Relaxed structures: BaRhGa3

In BaRhGa3, every Rh atom was replaced by Ru or Pd. Each began in the structure of BaRhGa3, and the atoms and the lattice relaxed within its symmetry.

BaRhGa3 (I4mm), relaxed in PBEsol (our DFT code):
{"group": "I4mm", "cell": {"a": 4.444, "c": 10.604}, "sites": [["Ba", "2a", 0, 0, 0.0009], ["Ga", "2a", 0, 0, 0.3976], ["Ga", "4b", 0, 0.5, 0.2455], ["Rh", "2a", 0, 0, 0.6333]]}

BaRhGa3 (I4mm), relaxed in TM (VASP):
{"group": "I4mm", "cell": {"a": 4.434, "c": 10.656}, "sites": [["Ba", "2a", 0, 0, 0.0022], ["Ga", "2a", 0, 0, 0.3947], ["Ga", "4b", 0, 0.5, 0.2468], ["Rh", "2a", 0, 0, 0.6323]]}

BaRhGa3 (I4mm), relaxed in LAK (VASP):
{"group": "I4mm", "cell": {"a": 4.564, "c": 10.921}, "sites": [["Ba", "2a", 0, 0, 0.0008], ["Ga", "2a", 0, 0, 0.3951], ["Ga", "4b", 0, 0.5, 0.2466], ["Rh", "2a", 0, 0, 0.6338]]}

BaRuGa3 (I4mm), unstable to distortion according to a learned potential, relaxed in PBEsol (our DFT code):
{"group": "I4mm", "cell": {"a": 4.832, "c": 9.511}, "sites": [["Ba", "2a", 0, 0, 0.9894], ["Ga", "2a", 0, 0, 0.4192], ["Ga", "4b", 0, 0.5, 0.2224], ["Ru", "2a", 0, 0, 0.6693]]}

BaRuGa3 (I4mm), unstable to distortion according to a learned potential, relaxed in LAK (VASP):
{"group": "I4mm", "cell": {"a": 4.909, "c": 10.934}, "sites": [["Ba", "2a", 0, 0, 0.9725], ["Ga", "2a", 0, 0, 0.4583], ["Ga", "4b", 0, 0.5, 0.2099], ["Ru", "2a", 0, 0, 0.6721]]}

BaPdGa3 (I4mm), relaxed in PBEsol (our DFT code):
{"group": "I4mm", "cell": {"a": 4.451, "c": 10.738}, "sites": [["Ba", "2a", 0, 0, 0.9988], ["Ga", "2a", 0, 0, 0.3923], ["Ga", "4b", 0, 0.5, 0.2495], ["Pd", "2a", 0, 0, 0.6326]]}

BaPdGa3 (I4mm), relaxed in TM (VASP):
{"group": "I4mm", "cell": {"a": 4.422, "c": 10.859}, "sites": [["Ba", "2a", 0, 0, 0.9978], ["Ga", "2a", 0, 0, 0.3917], ["Ga", "4b", 0, 0.5, 0.2516], ["Pd", "2a", 0, 0, 0.6301]]}

BaPdGa3 (I4mm), relaxed in LAK (VASP):
{"group": "I4mm", "cell": {"a": 4.556, "c": 11.205}, "sites": [["Ba", "2a", 0, 0, 0], ["Ga", "2a", 0, 0, 0.3889], ["Ga", "4b", 0, 0.5, 0.2506], ["Pd", "2a", 0, 0, 0.6327]]}
